Crystal record: Ni3Fe3Sn2 (P-6m2)

This crystal was modelled from Mn3Fe3Sn2 (P-6m2; itself made from Mn3Sn by substitution) by replacing Mn by Ni.

Method
We optimised the atoms and lattice with plane-wave PBEsol in VASP, keeping the symmetry. For comparison we relaxed it with the machine-learned potential MACE-MPA-0.

Computing times, on virtual CPUs of a shared server
Method | k-points | One run
PBEsol (VASP) | 8×8×9 | 4 min on 2 CPUs
revTPSS (VASP) | 8×8×9 | 8 min on 4 CPUs
MACE-MPA-0 | n/a | under 1 s on 1 CPU
One run is the wall time to compute the 8-atom cell from scratch, at fixed geometry with those k-points, plus any analysis of its bands, orbitals and charges, which differs between methods.

The density of states is a broadened average over interpolated bands, and can be 20% or more from the value at the Fermi level itself. Bulk Ni3Fe3Sn2 was computed with parallel spins. At its relaxed geometry under PBEsol, one antiparallel start ends about 210 meV per magnetic atom higher, and no other order was tried.

Structure
The crystal is hexagonal (P-6m2). Its primitive cell in POSCAR format:
Ni3Fe3Sn2
1.0
5.2564 0 0
-2.6282 4.5522 0
0 0 4.2893
Ni Fe Sn
3 3 2
Direct
0.1593 0.3186 0
0.6814 0.8407 0
0.1593 0.8407 0
0.8453 0.6906 0.5
0.3094 0.1547 0.5
0.8453 0.1547 0.5
0.6667 0.3333 0
0.3333 0.6667 0.5

Properties
Property | PBEsol | MACE-MPA-0
Formation energy (eV/atom) | −0.066 | −0.025
Spin moment per atom (μB) | 0.89 | n/a
Volume per atom (Å³) | 12.83 | 13.63
Bulk modulus (GPa) | n/a | 136
Density of states at E_F (states/eV per atom) | 0.84 | n/a

It has no band gap in PBEsol, and the states at the Fermi level are mainly Fe d and Ni d.

Stability
At 0 K, MACE-MPA-0 finds no imaginary vibration in a supercell of 64 atoms.